Relaxed structures: ScPdNi2

In ScPdNi2, one Pd atom in 8 was replaced by Cu, Ag or Au. All runs used one cell of 32 atoms, in which the atoms and the lattice relaxed.

ScPdNi2 (P4/mmm), spin-polarized, relaxed in PBEsol:
{"group": "P4/mmm", "cell": {"a": 3.773, "c": 3.73}, "sites": [["Ni", "2e", 0, 0.5, 0.5], ["Pd", "1c", 0.5, 0.5, 0], ["Sc", "1a", 0, 0, 0]]}

ScPdNi2 (P4/mmm), spin-polarized, relaxed in r2SCAN (doubtful):
{"group": "P4/mmm", "cell": {"a": 3.792, "c": 3.769}, "sites": [["Ni", "2e", 0, 0.5, 0.5], ["Pd", "1c", 0.5, 0.5, 0], ["Sc", "1a", 0, 0, 0]]}

Cu substituting for Pd in ScPdNi2 (P4/mmm), 1 in 8, spin-polarized, relaxed in PBEsol:
{"group": "I4/mmm", "cell": {"a": 7.545, "c": 14.823}, "sites": [["Cu", "2b", 0, 0, 0.5], ["Ni", "16n", 0, 0.2453, 0.377], ["Ni", "16n", 0, 0.251, 0.1248], ["Pd", "2a", 0, 0, 0], ["Pd", "4c", 0, 0.5, 0], ["Pd", "4d", 0, 0.5, 0.25], ["Pd", "4e", 0, 0, 0.2496], ["Sc", "8f", 0.25, 0.25, 0.25], ["Sc", "8h", 0.25, 0.25, 0]]}

Cu substituting for Pd in ScPdNi2 (P4/mmm), 1 in 8, spin-polarized, relaxed in r2SCAN (doubtful):
{"group": "I4/mmm", "cell": {"a": 7.581, "c": 14.967}, "sites": [["Cu", "2b", 0, 0, 0.5], ["Ni", "16n", 0, 0.2454, 0.377], ["Ni", "16n", 0, 0.2508, 0.1249], ["Pd", "2a", 0, 0, 0], ["Pd", "4c", 0, 0.5, 0], ["Pd", "4d", 0, 0.5, 0.25], ["Pd", "4e", 0, 0, 0.2499], ["Sc", "8f", 0.25, 0.25, 0.25], ["Sc", "8h", 0.25, 0.25, 0.5]]}

Ag substituting for Pd in ScPdNi2 (P4/mmm), 1 in 8, spin-polarized, relaxed in PBEsol:
{"group": "I4/mmm", "cell": {"a": 7.581, "c": 14.856}, "sites": [["Ag", "2a", 0, 0, 0], ["Ni", "16n", 0, 0.2499, 0.3745], ["Ni", "16n", 0, 0.2518, 0.1248], ["Pd", "2b", 0, 0, 0.5], ["Pd", "4c", 0, 0.5, 0], ["Pd", "4d", 0, 0.5, 0.25], ["Pd", "4e", 0, 0, 0.2489], ["Sc", "8f", 0.25, 0.25, 0.25], ["Sc", "8h", 0.2457, 0.2457, 0.5]]}

Ag substituting for Pd in ScPdNi2 (P4/mmm), 1 in 8, spin-polarized, relaxed in r2SCAN (doubtful):
{"group": "I4/mmm", "cell": {"a": 7.616, "c": 15.009}, "sites": [["Ag", "2b", 0, 0, 0.5], ["Ni", "16n", 0, 0.2499, 0.1255], ["Ni", "16n", 0, 0.2518, 0.3751], ["Pd", "2a", 0, 0, 0], ["Pd", "4c", 0, 0.5, 0], ["Pd", "4d", 0, 0.5, 0.25], ["Pd", "4e", 0, 0, 0.2511], ["Sc", "8f", 0.25, 0.25, 0.25], ["Sc", "8h", 0.2456, 0.2456, 0]]}

Au substituting for Pd in ScPdNi2 (P4/mmm), 1 in 8, spin-polarized, relaxed in PBEsol:
{"group": "I4/mmm", "cell": {"a": 7.58, "c": 14.863}, "sites": [["Au", "2b", 0, 0, 0.5], ["Ni", "16n", 0, 0.25, 0.1254], ["Ni", "16n", 0, 0.2515, 0.3752], ["Pd", "2a", 0, 0, 0], ["Pd", "4c", 0, 0.5, 0], ["Pd", "4d", 0, 0.5, 0.25], ["Pd", "4e", 0, 0, 0.2503], ["Sc", "8f", 0.25, 0.25, 0.25], ["Sc", "8h", 0.246, 0.246, 0]]}

Au substituting for Pd in ScPdNi2 (P4/mmm), 1 in 8, spin-polarized, relaxed in r2SCAN (doubtful):
{"group": "I4/mmm", "cell": {"a": 7.614, "c": 15.018}, "sites": [["Au", "2b", 0, 0, 0.5], ["Ni", "16n", 0, 0.2501, 0.1255], ["Ni", "16n", 0, 0.2515, 0.3752], ["Pd", "2a", 0, 0, 0], ["Pd", "4c", 0, 0.5, 0], ["Pd", "4d", 0, 0.5, 0.25], ["Pd", "4e", 0, 0, 0.2503], ["Sc", "8f", 0.25, 0.25, 0.25], ["Sc", "8h", 0.2459, 0.2459, 0]]}
